GePb10C3 (R3m)

GePb10C3 was built from GeSi10C3 (R3m; itself made from Si by substitution) by replacing Si by Pb.

VASP relaxed the cell in rev-vdW-DF2, with PBE PAW potentials (C, Ge_d, Pb_d), a 520 eV cutoff, Gaussian smearing of 0.1 eV.

Computing times, on virtual CPUs of a shared Intel Xeon server
Method | k-points | One run
rev-vdW-DF2 (VASP) | 8×8×8 | 4.4 min on 16 CPUs
r2SCAN+rVV10 (VASP) | 8×8×8 | 9.1 min on 16 CPUs
One run is the wall time to compute the 14-atom cell from scratch, at fixed geometry with those k-points, plus any analysis of its bands, orbitals and charges, which differs between methods.

An atom moved by 1.9 Å as the cell relaxed, so its bonds may not be those that it was built with. The cell's proportions changed by 55% as it relaxed. A machine-learned potential finds that this structure, once disturbed, distorts and gains at least 144 meV per atom. The formation energy's elemental references include diamond-cubic C. The density of states is a broadened average over interpolated bands, and can be 20% or more from the value at the Fermi level itself.

Formation energy (eV/atom): rev-vdW-DF2 gives 0.857
Volume per atom (Å³): rev-vdW-DF2 gives 27.50
Density of states within 0.4 eV of E_F (states/eV per atom): rev-vdW-DF2 gives 0.49

It has no band gap in rev-vdW-DF2, and the states at the Fermi level are mainly Pb p and C p.

In rev-vdW-DF2 it is unstable against its elements.

The crystal is trigonal (R3m). Its primitive cell in fractional coordinates:
a, b, c = 3.686, 3.686, 32.788 Å; α, β, γ = 90°, 93.22°, 120°
C 0.5438 0.2719 0.8158
C 0.8317 0.9158 0.7475
C 0.698 0.349 0.047
Pb 0.8887 0.9443 0.833
Pb 0.2828 0.6414 0.9242
Pb 0.0948 0.5474 0.6422
Pb 0.4884 0.2442 0.7326
Pb 0.6422 0.8211 0.4633
Pb 0.0294 0.5147 0.544
Pb 0.573 0.7865 0.3595
Pb 0.7445 0.3723 0.1168
Pb 0.1381 0.069 0.2071
Pb 0.3466 0.6733 0.0199
Ge 0.198 0.099 0.2971